Relaxed structures: LaF3

In LaF3, every F atom was replaced by H, Cl or Br. Each began in the structure of LaF3, and the atoms and the lattice relaxed within its symmetry.

LaF3 (P63/mmc), unstable to distortion according to a learned potential, relaxed in HSE06 (VASP):
{"group": "P6_3/mmc", "cell": {"a": 4.157, "c": 7.342}, "sites": [["F", "2b", 0, 0, 0.25], ["F", "4f", "1/3", "2/3", 0.5793], ["La", "2c", "1/3", "2/3", 0.25]]}

LaF3 (P63/mmc), unstable to distortion according to a learned potential, relaxed in PBEsol+D3(BJ) (SIESTA):
{"group": "P6_3/mmc", "cell": {"a": 4.119, "c": 7.262}, "sites": [["F", "2b", 0, 0, 0.25], ["F", "4f", "1/3", "2/3", 0.5812], ["La", "2c", "1/3", "2/3", 0.25]]}

LaH3 (P63/mmc), relaxed in HSE06 (VASP):
{"group": "P6_3/mmc", "cell": {"a": 3.972, "c": 7.138}, "sites": [["H", "2b", 0, 0, 0.25], ["H", "4f", "1/3", "2/3", 0.5954], ["La", "2c", "1/3", "2/3", 0.25]]}

LaH3 (P63/mmc), relaxed in PBEsol (Quantum ESPRESSO):
{"group": "P6_3/mmc", "cell": {"a": 3.949, "c": 7.047}, "sites": [["H", "2b", 0, 0, 0.25], ["H", "4f", "1/3", "2/3", 0.5981], ["La", "2c", "1/3", "2/3", 0.25]]}

LaH3 (P63/mmc), relaxed in r2SCAN (VASP):
{"group": "P6_3/mmc", "cell": {"a": 3.983, "c": 7.155}, "sites": [["H", "2b", 0, 0, 0.25], ["H", "4f", "1/3", "2/3", 0.5944], ["La", "2c", "1/3", "2/3", 0.25]]}

LaH3 (P63/mmc), relaxed in PBEsol+D3(BJ) (SIESTA):
{"group": "P6_3/mmc", "cell": {"a": 3.914, "c": 6.947}, "sites": [["H", "2b", 0, 0, 0.25], ["H", "4f", "1/3", "2/3", 0.5987], ["La", "2c", "1/3", "2/3", 0.25]]}

LaCl3 (P63/mmc), unstable to distortion according to a learned potential, relaxed in HSE06 (VASP):
{"group": "P6_3/mmc", "cell": {"a": 5.046, "c": 8.864}, "sites": [["Cl", "2b", 0, 0, 0.25], ["Cl", "4f", "1/3", "2/3", 0.5772], ["La", "2c", "1/3", "2/3", 0.25]]}

LaCl3 (P63/mmc), unstable to distortion according to a learned potential, relaxed in PBEsol (Quantum ESPRESSO):
{"group": "P6_3/mmc", "cell": {"a": 4.968, "c": 8.788}, "sites": [["Cl", "2b", 0, 0, 0.25], ["Cl", "4f", "1/3", "2/3", 0.5788], ["La", "2c", "1/3", "2/3", 0.25]]}

LaCl3 (P63/mmc), unstable to distortion according to a learned potential, relaxed in r2SCAN (VASP):
{"group": "P6_3/mmc", "cell": {"a": 5.055, "c": 8.865}, "sites": [["Cl", "2b", 0, 0, 0.25], ["Cl", "4f", "1/3", "2/3", 0.5771], ["La", "2c", "1/3", "2/3", 0.25]]}

LaCl3 (P63/mmc), unstable to distortion according to a learned potential, relaxed in PBEsol+D3(BJ) (SIESTA):
{"group": "P6_3/mmc", "cell": {"a": 4.944, "c": 8.752}, "sites": [["Cl", "2b", 0, 0, 0.25], ["Cl", "4f", "1/3", "2/3", 0.5799], ["La", "2c", "1/3", "2/3", 0.25]]}

LaBr3 (P63/mmc), unstable to distortion according to a learned potential, relaxed in HSE06 (VASP):
{"group": "P6_3/mmc", "cell": {"a": 5.354, "c": 9.379}, "sites": [["Br", "2b", 0, 0, 0.25], ["Br", "4f", "1/3", "2/3", 0.577], ["La", "2c", "1/3", "2/3", 0.25]]}

LaBr3 (P63/mmc), unstable to distortion according to a learned potential, relaxed in PBEsol (Quantum ESPRESSO):
{"group": "P6_3/mmc", "cell": {"a": 5.264, "c": 9.303}, "sites": [["Br", "2b", 0, 0, 0.25], ["Br", "4f", "1/3", "2/3", 0.5787], ["La", "2c", "1/3", "2/3", 0.25]]}

LaBr3 (P63/mmc), unstable to distortion according to a learned potential, relaxed in r2SCAN (VASP):
{"group": "P6_3/mmc", "cell": {"a": 5.376, "c": 9.38}, "sites": [["Br", "2b", 0, 0, 0.25], ["Br", "4f", "1/3", "2/3", 0.5764], ["La", "2c", "1/3", "2/3", 0.25]]}

LaBr3 (P63/mmc), unstable to distortion according to a learned potential, relaxed in PBEsol+D3(BJ) (SIESTA):
{"group": "P6_3/mmc", "cell": {"a": 5.225, "c": 9.248}, "sites": [["Br", "2b", 0, 0, 0.25], ["Br", "4f", "1/3", "2/3", 0.5797], ["La", "2c", "1/3", "2/3", 0.25]]}
